Relaxed structures: SrZrO3

Films of SrZrO3 with (001) faces were cut to different thicknesses. Each has the bulk's composition, and bare surfaces. The in-plane lattice was held at the bulk's, and all atoms relaxed.

The (001) surface of SrZrO3 (Pnma), 5.8 Å film, relaxed in PBEsol (Quantum ESPRESSO):
20
Lattice="5.8157 0 0 0 8.1625 0 0 0 18.3492" pbc="T T F"
O 1.114 4.135 6.821
O 1.114 8.109 6.821
Sr 5.693 2.041 7.229
O 3.144 2.041 7.406
Sr 5.746 6.122 7.648
Zr 2.704 0.06 7.912
Zr 2.704 4.021 7.912
O 3.121 6.122 7.934
O 4.778 0.157 8.673
O 4.778 3.924 8.673
O 1.87 0.157 9.677
O 1.87 3.924 9.677
Zr 5.612 0.06 10.437
Zr 5.612 4.021 10.437
O 0.213 6.122 10.415
Sr 2.838 6.122 10.701
O 0.236 2.041 10.943
Sr 2.785 2.041 11.12
O 4.022 4.135 11.528
O 4.022 8.109 11.528

The (001) surface of SrZrO3 (Pnma), 8.6 Å film, relaxed in PBEsol (Quantum ESPRESSO):
30
Lattice="5.8157 0 0 0 8.1625 0 0 0 21.2322" pbc="T T F"
O 1.009 4.118 6.833
O 1.009 8.126 6.833
O 3.189 2.041 7.291
Sr 5.667 2.041 7.577
Sr 5.659 6.122 7.719
Zr 2.682 0.072 7.769
Zr 2.682 4.009 7.769
O 3.044 6.122 7.805
O 4.616 0.121 8.91
O 4.616 3.96 8.91
O 1.773 0.322 9.51
O 1.773 3.759 9.51
O 0.254 6.122 10.238
Sr 2.783 6.122 10.482
Zr 0 0 10.616
Zr 0 4.081 10.616
Sr 3.032 2.041 10.75
O 5.562 2.041 10.994
O 4.043 4.403 11.722
O 4.043 7.84 11.722
O 1.2 4.203 12.322
O 1.2 8.041 12.322
O 2.772 2.041 13.427
Sr 0.157 2.041 13.513
Zr 3.134 4.153 13.464
Zr 3.134 8.09 13.464
Sr 0.149 6.122 13.655
O 2.626 6.122 13.941
O 4.807 0.037 14.399
O 4.807 4.045 14.399

The (001) surface of SrZrO3 (Pnma), 11.5 Å film, relaxed in PBEsol (Quantum ESPRESSO):
40
Lattice="5.8157 0 0 0 8.1625 0 0 0 24.1153" pbc="T T F"
O 1.019 4.128 6.842
O 1.019 8.116 6.842
O 3.166 2.041 7.319
Sr 5.674 2.041 7.493
Sr 5.666 6.122 7.692
Zr 2.691 0.051 7.79
Zr 2.691 4.03 7.79
O 3.111 6.122 7.78
O 4.644 0.186 8.904
O 4.644 3.896 8.904
O 1.835 0.26 9.544
O 1.835 3.821 9.544
O 0.232 6.122 10.165
Zr 5.791 4.097 10.579
Zr 5.791 8.147 10.579
Sr 3.133 2.041 10.665
Sr 2.753 6.122 10.656
O 5.738 2.041 10.987
O 4.179 4.403 11.824
O 4.179 7.84 11.824
O 1.271 4.403 12.292
O 1.271 7.84 12.292
O 2.83 2.041 13.128
Sr 0.225 2.041 13.45
Zr 2.883 4.097 13.537
Sr 5.66 6.122 13.459
Zr 2.883 8.147 13.537
O 3.14 6.122 13.95
O 4.742 0.26 14.571
O 4.742 3.821 14.571
O 1.737 0.186 15.211
O 1.737 3.896 15.211
Zr 5.599 0.051 16.325
Zr 5.599 4.03 16.325
O 0.203 6.122 16.335
Sr 2.758 6.122 16.424
Sr 2.766 2.041 16.623
O 0.258 2.041 16.797
O 3.927 4.128 17.274
O 3.927 8.116 17.274
